Relaxed structures: ZrPtGe2

Films of ZrPtGe2 with (100) faces were cut to different thicknesses. Each has the bulk's composition, and bare surfaces. Indices refer to the conventional cell of the ordered crystal (Pmn21). The in-plane lattice was held at the bulk's, and all atoms relaxed.

ZrPtGe2 (Pmn21), relaxed in PBEsol:
{"group": "Pmn2_1", "cell": {"a": 4.074, "b": 6.189, "c": 5.513}, "sites": [["Ge", "2a", 0, 0.4054, 0.1437], ["Ge", "2a", 0, 0.8457, 0.3379], ["Pt", "2a", 0, 0.3522, 0.6799], ["Zr", "2a", 0, 0.8564, 0.8385]]}

The (100) surface of ZrPtGe2 (Pmn21), 4.1 Å film, relaxed in PBEsol:
8
Lattice="6.1891 0 0 0 5.5112 0 0 0 15.0375" pbc="T T F"
Ge 2.649 0.618 6.066
Pt 2.749 3.551 6.42
Ge 4.845 2.048 6.709
Zr 5.102 4.806 7.072
Zr 1.087 2.05 7.965
Ge 1.345 4.804 8.328
Pt 3.44 0.795 8.617
Ge 3.541 3.373 8.972

The (100) surface of ZrPtGe2 (Pmn21), 6.1 Å film, relaxed in PBEsol:
12
Lattice="6.1891 0 0 0 5.5112 0 0 0 17.075" pbc="T T F"
Ge 2.135 0.768 6.293
Ge 4.727 2.015 6.298
Pt 2.34 3.359 6.714
Zr 5.691 4.767 6.853
Pt 3.884 0.787 8.537
Zr 0.609 2.129 8.537
Ge 4.087 3.341 8.537
Ge 1.605 4.993 8.537
Zr 5.691 4.767 10.222
Pt 2.34 3.359 10.361
Ge 2.135 0.768 10.782
Ge 4.727 2.015 10.777

The (100) surface of ZrPtGe2 (Pmn21), 8.1 Å film, relaxed in PBEsol:
16
Lattice="6.1891 0 0 0 5.5112 0 0 0 19.1125" pbc="T T F"
Ge 4.859 2.009 6.33
Ge 2.529 0.686 6.464
Pt 2.632 3.419 6.65
Zr 5.227 4.782 6.762
Ge 1.171 4.687 8.326
Zr 0.632 1.975 8.459
Pt 4.042 0.972 8.655
Ge 3.948 3.516 8.749
Ge 2.241 0.76 10.364
Pt 2.148 3.727 10.458
Zr 5.557 4.73 10.653
Ge 5.018 1.932 10.787
Zr 0.962 2.026 12.35
Pt 3.557 0.663 12.462
Ge 3.661 3.442 12.649
Ge 1.33 4.764 12.782
